Relaxed structures: Bi2Sb2Se3Te3

Films of Bi2Sb2Se3Te3 with (010) faces were cut to different thicknesses. Each has the bulk's composition, and bare surfaces. Indices refer to the conventional cell of the ordered crystal (Cm). On the hexagonal axes of the simpler crystal in which Se and Te aren't told apart, (010) is of the type {11-20}. The in-plane lattice was held at the bulk's, and all atoms relaxed.

Bi2Sb2Se3Te3 (Cm), relaxed in PBE (VASP):
{"group": "Cm", "cell": {"a": 21.272, "b": 4.258, "c": 7.371, "beta": 96.78}, "sites": [["Bi", "2a", 0.401, 0.5, 0.3042], ["Bi", "2a", 0.4039, 0, 0.797], ["Sb", "2a", 0.0993, 0, 0.7008], ["Sb", "2a", 0.1016, 0.5, 0.2001], ["Se", "2a", 0.1688, 0.5, 0.8915], ["Se", "2a", 0.169, 0, 0.3902], ["Se", "2a", 0.33, 0.5, 0.6094], ["Te", "2a", 0.0044, 0, 0.0019], ["Te", "2a", 0.0056, 0.5, 0.5011], ["Te", "2a", 0.3163, 0, 0.1039]]}

The (010) surface of Bi2Sb2Se3Te3 (Cm), 4.2 Å film, relaxed in PBE (VASP):
20
Lattice="7.3698 -0.01 0 -2.4867 21.1332 0 0 0 15.103" pbc="T T F"
Te 5.82 3.493 4.632
Bi 0.793 1.739 4.999
Te 1.229 20.852 5.049
Sb 4.206 19.025 5.827
Se 2.131 3.613 6.301
Se -1.033 17.531 6.357
Bi 4.402 2.105 6.668
Te 0.002 0.194 7.398
Sb 0.521 19.329 7.371
Se 2.658 17.741 7.457
Se 3.902 7.175 7.646
Sb 1.765 8.762 7.732
Te -1.241 10.76 7.705
Bi 3.159 12.671 8.435
Se 0.211 6.964 8.746
Se 0.888 14.18 8.802
Sb 5.449 8.458 9.276
Te 2.473 10.285 10.054
Bi -0.451 12.306 10.104
Te 4.577 14.059 10.471

The (010) surface of Bi2Sb2Se3Te3 (Cm), 6.3 Å film, relaxed in PBE (VASP):
30
Lattice="7.3698 -0.01 0 -2.4867 21.1332 0 0 0 17.2061" pbc="T T F"
Se 2.806 5.785 5.319
Te 6.345 4.419 5.648
Sb 0.442 6.839 6.019
Bi 1.963 3.366 6.24
Te 4.34 1.238 6.414
Te 5.535 9.348 6.418
Se 0.524 12.96 6.51
Bi 2.782 11.593 6.595
Se -0.549 18.782 6.696
Sb 4.711 20.079 6.675
Te 0.663 1.069 8.603
Bi 5.354 3.118 8.603
Se 2.798 4.543 8.603
Se -0.166 6.126 8.603
Sb 4.725 7.803 8.603
Te 1.924 9.539 8.603
Bi -0.69 11.491 8.603
Te 4.206 13.322 8.603
Se 3.216 18.819 8.603
Sb 0.835 20.494 8.603
Se -0.549 18.782 10.51
Sb 4.711 20.079 10.531
Bi 2.782 11.593 10.611
Se 0.524 12.96 10.696
Te 4.34 1.238 10.792
Te 5.535 9.348 10.788
Bi 1.963 3.366 10.967
Sb 0.442 6.839 11.187
Te 6.345 4.419 11.558
Se 2.806 5.785 11.887

The (010) surface of Bi2Sb2Se3Te3 (Cm), 8.4 Å film, relaxed in PBE (VASP):
40
Lattice="7.3698 -0.01 0 -2.4867 21.1332 0 0 0 19.3091" pbc="T T F"
Te 5.845 1.984 4.112
Bi 0.933 0.505 4.88
Te 1.193 19.632 5.029
Sb 4.185 18.001 5.525
Se 3.79 9.191 5.817
Se -1.183 16.34 6.057
Se 2.194 2.52 6.178
Bi 4.604 1.087 6.553
Sb 1.693 10.616 6.576
Se 0.146 8.568 6.706
Se 2.625 16.551 7.009
Sb 0.398 18.038 7.238
Te 4.889 20.18 7.303
Te -1.291 12.421 7.355
Sb 5.375 9.697 7.815
Te 5.856 3.705 8.002
Bi 3.26 13.845 8.758
Bi 0.944 2.247 9.049
Te 2.432 11.005 9.364
Se 2.188 4.533 9.654
Se 0.944 15.1 9.655
Te 3.675 0.438 9.945
Bi -0.299 12.813 10.26
Bi 4.503 3.278 10.551
Te 4.613 14.272 11.307
Sb 4.131 20.264 11.494
Te -0.048 1.854 11.954
Te 6.132 9.614 12.007
Sb 1.641 7.471 12.071
Se 3.868 5.984 12.3
Se -1.097 19.135 12.603
Sb 2.936 0.05 12.733
Bi 3.36 11.653 12.756
Se 0.95 13.087 13.131
Se 0.061 5.773 13.252
Se 2.547 19.757 13.492
Sb 5.429 7.434 13.784
Te 2.436 9.065 14.28
Bi -0.31 11.072 14.429
Te 4.601 12.551 15.197
